Trigonal La2NOCl from first principles

This crystal was built from Ac2NOCl (P3m1) by replacing Ac by La.

Our DFT code relaxed the cell in PBEsol, with our DFT code's soft PAW datasets, plane waves to 590 eV, Gaussian smearing of 0.1 eV. That geometry also served for the hybrid HSE06 (VASP). A copy was also relaxed with the machine-learned potential SevenNet-l3i5 and r2SCAN (our DFT code).

Computing times, on virtual CPUs of a shared AMD EPYC server
Method | k-points | One run
PBEsol (our DFT code) | 9×9×5 | 38 s on 1 CPU
r2SCAN (our DFT code) | 9×9×5 | 27 s on 1 CPU
DD-RSH-CAM (our DFT code) | 5×5×3 | 94 s on 1 CPU
HSE06 (VASP) | 10×10×6 | not given
HSE06+BSE (VASP) | 7×7×4 | not given
SevenNet-l3i5 | n/a | under 1 s on 1 CPU
One run is the wall time to compute the 5-atom cell from scratch, at fixed geometry with those k-points, plus any analysis of its bands, orbitals and charges, which differs between methods. HSE06 (VASP) takes its exact exchange from every second k-point along each axis. One run of DD-RSH-CAM (our DFT code) leaves out the run for its permittivity. The time of a method with +BSE in its name includes its semilocal bands and screening, but not the run whose gap it borrows.

The HSE06 k-mesh misses a band edge, which was reached by a step of 0.08 eV along the PBEsol bands.

The crystal is trigonal (P3m1). Its primitive cell in POSCAR format:
La2NOCl
1.0
4.0408 0 0
-2.0204 3.4994 0
0 0 7.1758
N O Cl La
1 1 1 2
Direct
0.3333 0.6667 0.0759
0 0 0.3408
0.6667 0.3333 0.6899
0 0 0.9986
0.3333 0.6667 0.3949

At 0 K, PBEsol finds no imaginary vibration at the zone centre.

Property | PBEsol | HSE06 | SevenNet-l3i5 | r2SCAN
Band gap (eV) | 2.39 | 3.50 | n/a | 2.76
Formation energy (eV/atom) | −2.539 | n/a | −2.511 | −2.768
Volume per atom (Å³) | 20.29 | n/a | 21.61 | 21.04
Bulk modulus (GPa) | 72 | n/a | 55 | 71
Harmonic-mean electron mass (m_e) | n/a | n/a | n/a | 0.708
Shear modulus (GPa) | 33 | n/a | 19 | 33
Debye temperature from elasticity (K) | 297 | n/a | 231 | 297
Highest TO phonon at Γ (cm⁻¹) | 507 | n/a | 497 | 509

In PBEsol the gap is indirect; the conduction edge is mainly La d.